Relaxed structures: RuAl2

A uniaxial stress strained RuAl2 along [010]. Positive strain is tensile. The atoms and the rest of the lattice relaxed, so that the only stress is the imposed one.

RuAl2 (Fddd), relaxed in mBEEF (VASP):
{"group": "Fddd", "origin": 2, "cell": {"a": 4.697, "b": 7.953, "c": 8.733}, "sites": [["Al", "16f", 0.125, 0.2962, 0.125], ["Ru", "8b", 0.125, 0.125, 0.625]]}

RuAl2 (Fddd), -1.5% uniaxial strain along [010], relaxed in HSE06 (our DFT code):
{"group": "Fddd", "origin": 2, "cell": {"a": 4.701, "b": 7.846, "c": 8.775}, "sites": [["Al", "16f", 0.125, 0.2965, 0.125], ["Ru", "8b", 0.125, 0.125, 0.625]]}

RuAl2 (Fddd), -1.5% uniaxial strain along [010], relaxed in PBEsol (VASP):
{"group": "Fddd", "origin": 2, "cell": {"a": 4.713, "b": 7.856, "c": 8.796}, "sites": [["Al", "16f", 0.125, 0.2961, 0.125], ["Ru", "8b", 0.125, 0.125, 0.625]]}

RuAl2 (Fddd), -1.5% uniaxial strain along [010], relaxed in r2SCAN (our DFT code):
{"group": "Fddd", "origin": 2, "cell": {"a": 4.717, "b": 7.86, "c": 8.807}, "sites": [["Al", "16f", 0.125, 0.296, 0.125], ["Ru", "8b", 0.125, 0.125, 0.625]]}

RuAl2 (Fddd), -1.5% uniaxial strain along [010], relaxed in LDA (our DFT code):
{"group": "Fddd", "origin": 2, "cell": {"a": 4.675, "b": 7.797, "c": 8.727}, "sites": [["Al", "16f", 0.125, 0.2962, 0.125], ["Ru", "8b", 0.125, 0.125, 0.625]]}

RuAl2 (Fddd), -1.5% uniaxial strain along [010], relaxed in mBEEF (VASP):
{"group": "Fddd", "origin": 2, "cell": {"a": 4.707, "b": 7.834, "c": 8.756}, "sites": [["Al", "16f", 0.125, 0.2963, 0.125], ["Ru", "8b", 0.125, 0.125, 0.625]]}

RuAl2 (Fddd), -1.5% uniaxial strain along [010], relaxed in LAK (VASP):
{"group": "Fddd", "origin": 2, "cell": {"a": 4.742, "b": 7.912, "c": 8.867}, "sites": [["Al", "16f", 0.125, 0.2953, 0.125], ["Ru", "8b", 0.125, 0.125, 0.625]]}

RuAl2 (Fddd), -1.5% uniaxial strain along [010], relaxed in HISS (our DFT code):
{"group": "Fddd", "origin": 2, "cell": {"a": 4.682, "b": 7.81, "c": 8.738}, "sites": [["Al", "16f", 0.125, 0.2966, 0.125], ["Ru", "8b", 0.125, 0.125, 0.625]]}

RuAl2 (Fddd), -0.75% uniaxial strain along [010], relaxed in HSE06 (our DFT code):
{"group": "Fddd", "origin": 2, "cell": {"a": 4.697, "b": 7.906, "c": 8.762}, "sites": [["Al", "16f", 0.125, 0.2965, 0.125], ["Ru", "8b", 0.125, 0.125, 0.625]]}

RuAl2 (Fddd), -0.75% uniaxial strain along [010], relaxed in PBEsol (VASP):
{"group": "Fddd", "origin": 2, "cell": {"a": 4.707, "b": 7.916, "c": 8.783}, "sites": [["Al", "16f", 0.125, 0.2961, 0.125], ["Ru", "8b", 0.125, 0.125, 0.625]]}

RuAl2 (Fddd), -0.75% uniaxial strain along [010], relaxed in r2SCAN (our DFT code):
{"group": "Fddd", "origin": 2, "cell": {"a": 4.712, "b": 7.92, "c": 8.795}, "sites": [["Al", "16f", 0.125, 0.296, 0.125], ["Ru", "8b", 0.125, 0.125, 0.625]]}

RuAl2 (Fddd), -0.75% uniaxial strain along [010], relaxed in LDA (our DFT code):
{"group": "Fddd", "origin": 2, "cell": {"a": 4.67, "b": 7.857, "c": 8.714}, "sites": [["Al", "16f", 0.125, 0.2962, 0.125], ["Ru", "8b", 0.125, 0.125, 0.625]]}

RuAl2 (Fddd), -0.75% uniaxial strain along [010], relaxed in mBEEF (VASP):
{"group": "Fddd", "origin": 2, "cell": {"a": 4.702, "b": 7.893, "c": 8.745}, "sites": [["Al", "16f", 0.125, 0.2963, 0.125], ["Ru", "8b", 0.125, 0.125, 0.625]]}

RuAl2 (Fddd), -0.75% uniaxial strain along [010], relaxed in LAK (VASP):
{"group": "Fddd", "origin": 2, "cell": {"a": 4.736, "b": 7.972, "c": 8.855}, "sites": [["Al", "16f", 0.125, 0.2953, 0.125], ["Ru", "8b", 0.125, 0.125, 0.625]]}

RuAl2 (Fddd), -0.75% uniaxial strain along [010], relaxed in HISS (our DFT code):
{"group": "Fddd", "origin": 2, "cell": {"a": 4.677, "b": 7.87, "c": 8.726}, "sites": [["Al", "16f", 0.125, 0.2966, 0.125], ["Ru", "8b", 0.125, 0.125, 0.625]]}

RuAl2 (Fddd), +0.75% uniaxial strain along [010], relaxed in HSE06 (our DFT code):
{"group": "Fddd", "origin": 2, "cell": {"a": 4.687, "b": 8.026, "c": 8.737}, "sites": [["Al", "16f", 0.125, 0.2964, 0.125], ["Ru", "8b", 0.125, 0.125, 0.625]]}

RuAl2 (Fddd), +0.75% uniaxial strain along [010], relaxed in PBEsol (VASP):
{"group": "Fddd", "origin": 2, "cell": {"a": 4.696, "b": 8.036, "c": 8.76}, "sites": [["Al", "16f", 0.125, 0.296, 0.125], ["Ru", "8b", 0.125, 0.125, 0.625]]}

RuAl2 (Fddd), +0.75% uniaxial strain along [010], relaxed in r2SCAN (our DFT code):
{"group": "Fddd", "origin": 2, "cell": {"a": 4.701, "b": 8.039, "c": 8.772}, "sites": [["Al", "16f", 0.125, 0.2959, 0.125], ["Ru", "8b", 0.125, 0.125, 0.625]]}

RuAl2 (Fddd), +0.75% uniaxial strain along [010], relaxed in LDA (our DFT code):
{"group": "Fddd", "origin": 2, "cell": {"a": 4.659, "b": 7.975, "c": 8.69}, "sites": [["Al", "16f", 0.125, 0.2961, 0.125], ["Ru", "8b", 0.125, 0.125, 0.625]]}

RuAl2 (Fddd), +0.75% uniaxial strain along [010], relaxed in mBEEF (VASP):
{"group": "Fddd", "origin": 2, "cell": {"a": 4.691, "b": 8.013, "c": 8.721}, "sites": [["Al", "16f", 0.125, 0.2961, 0.125], ["Ru", "8b", 0.125, 0.125, 0.625]]}

RuAl2 (Fddd), +0.75% uniaxial strain along [010], relaxed in LAK (VASP):
{"group": "Fddd", "origin": 2, "cell": {"a": 4.725, "b": 8.093, "c": 8.833}, "sites": [["Al", "16f", 0.125, 0.2952, 0.125], ["Ru", "8b", 0.125, 0.125, 0.625]]}

RuAl2 (Fddd), +0.75% uniaxial strain along [010], relaxed in HISS (our DFT code):
{"group": "Fddd", "origin": 2, "cell": {"a": 4.667, "b": 7.989, "c": 8.702}, "sites": [["Al", "16f", 0.125, 0.2965, 0.125], ["Ru", "8b", 0.125, 0.125, 0.625]]}

RuAl2 (Fddd), +1.5% uniaxial strain along [010], relaxed in HSE06 (our DFT code):
{"group": "Fddd", "origin": 2, "cell": {"a": 4.682, "b": 8.085, "c": 8.725}, "sites": [["Al", "16f", 0.125, 0.2964, 0.125], ["Ru", "8b", 0.125, 0.125, 0.625]]}

RuAl2 (Fddd), +1.5% uniaxial strain along [010], relaxed in PBEsol (VASP):
{"group": "Fddd", "origin": 2, "cell": {"a": 4.69, "b": 8.095, "c": 8.749}, "sites": [["Al", "16f", 0.125, 0.2959, 0.125], ["Ru", "8b", 0.125, 0.125, 0.625]]}

RuAl2 (Fddd), +1.5% uniaxial strain along [010], relaxed in r2SCAN (our DFT code):
{"group": "Fddd", "origin": 2, "cell": {"a": 4.695, "b": 8.099, "c": 8.761}, "sites": [["Al", "16f", 0.125, 0.2958, 0.125], ["Ru", "8b", 0.125, 0.125, 0.625]]}

RuAl2 (Fddd), +1.5% uniaxial strain along [010], relaxed in LDA (our DFT code):
{"group": "Fddd", "origin": 2, "cell": {"a": 4.653, "b": 8.035, "c": 8.678}, "sites": [["Al", "16f", 0.125, 0.296, 0.125], ["Ru", "8b", 0.125, 0.125, 0.625]]}

RuAl2 (Fddd), +1.5% uniaxial strain along [010], relaxed in mBEEF (VASP):
{"group": "Fddd", "origin": 2, "cell": {"a": 4.686, "b": 8.072, "c": 8.71}, "sites": [["Al", "16f", 0.125, 0.296, 0.125], ["Ru", "8b", 0.125, 0.125, 0.625]]}

RuAl2 (Fddd), +1.5% uniaxial strain along [010], relaxed in LAK (VASP):
{"group": "Fddd", "origin": 2, "cell": {"a": 4.72, "b": 8.153, "c": 8.822}, "sites": [["Al", "16f", 0.125, 0.2951, 0.125], ["Ru", "8b", 0.125, 0.125, 0.625]]}

RuAl2 (Fddd), +1.5% uniaxial strain along [010], relaxed in HISS (our DFT code):
{"group": "Fddd", "origin": 2, "cell": {"a": 4.662, "b": 8.048, "c": 8.691}, "sites": [["Al", "16f", 0.125, 0.2964, 0.125], ["Ru", "8b", 0.125, 0.125, 0.625]]}

RuAl2 (Fddd), +1.5% uniaxial strain along [010], relaxed in rev-vdW-DF2 (CP2K):
{"group": "Fddd", "origin": 2, "cell": {"a": 4.727, "b": 8.181, "c": 8.802}, "sites": [["Al", "16f", 0.125, 0.2958, 0.125], ["Ru", "8b", 0.125, 0.125, 0.625]]}

RuAl2 (Fddd), +1.5% uniaxial strain along [010], other dimensions held, relaxed in HSE06 (our DFT code):
{"group": "Fddd", "origin": 2, "cell": {"a": 4.692, "b": 8.085, "c": 8.75}, "sites": [["Al", "16f", 0.125, 0.2964, 0.125], ["Ru", "8b", 0.125, 0.125, 0.625]]}

RuAl2 (Fddd), +1.5% uniaxial strain along [010], other dimensions held, relaxed in PBEsol (VASP):
{"group": "Fddd", "origin": 2, "cell": {"a": 4.702, "b": 8.095, "c": 8.771}, "sites": [["Al", "16f", 0.125, 0.2961, 0.125], ["Ru", "8b", 0.125, 0.125, 0.625]]}

RuAl2 (Fddd), +1.5% uniaxial strain along [010], other dimensions held, relaxed in r2SCAN (our DFT code):
{"group": "Fddd", "origin": 2, "cell": {"a": 4.707, "b": 8.099, "c": 8.783}, "sites": [["Al", "16f", 0.125, 0.2959, 0.125], ["Ru", "8b", 0.125, 0.125, 0.625]]}

RuAl2 (Fddd), +1.5% uniaxial strain along [010], other dimensions held, relaxed in LDA (our DFT code):
{"group": "Fddd", "origin": 2, "cell": {"a": 4.664, "b": 8.035, "c": 8.702}, "sites": [["Al", "16f", 0.125, 0.2961, 0.125], ["Ru", "8b", 0.125, 0.125, 0.625]]}

RuAl2 (Fddd), +1.5% uniaxial strain along [010], other dimensions held, relaxed in mBEEF (VASP):
{"group": "Fddd", "origin": 2, "cell": {"a": 4.697, "b": 8.072, "c": 8.733}, "sites": [["Al", "16f", 0.125, 0.2961, 0.125], ["Ru", "8b", 0.125, 0.125, 0.625]]}

RuAl2 (Fddd), +1.5% uniaxial strain along [010], other dimensions held, relaxed in LAK (VASP):
{"group": "Fddd", "origin": 2, "cell": {"a": 4.731, "b": 8.153, "c": 8.844}, "sites": [["Al", "16f", 0.125, 0.2952, 0.125], ["Ru", "8b", 0.125, 0.125, 0.625]]}

RuAl2 (Fddd), +1.5% uniaxial strain along [010], other dimensions held, relaxed in HISS (our DFT code):
{"group": "Fddd", "origin": 2, "cell": {"a": 4.672, "b": 8.048, "c": 8.714}, "sites": [["Al", "16f", 0.125, 0.2965, 0.125], ["Ru", "8b", 0.125, 0.125, 0.625]]}
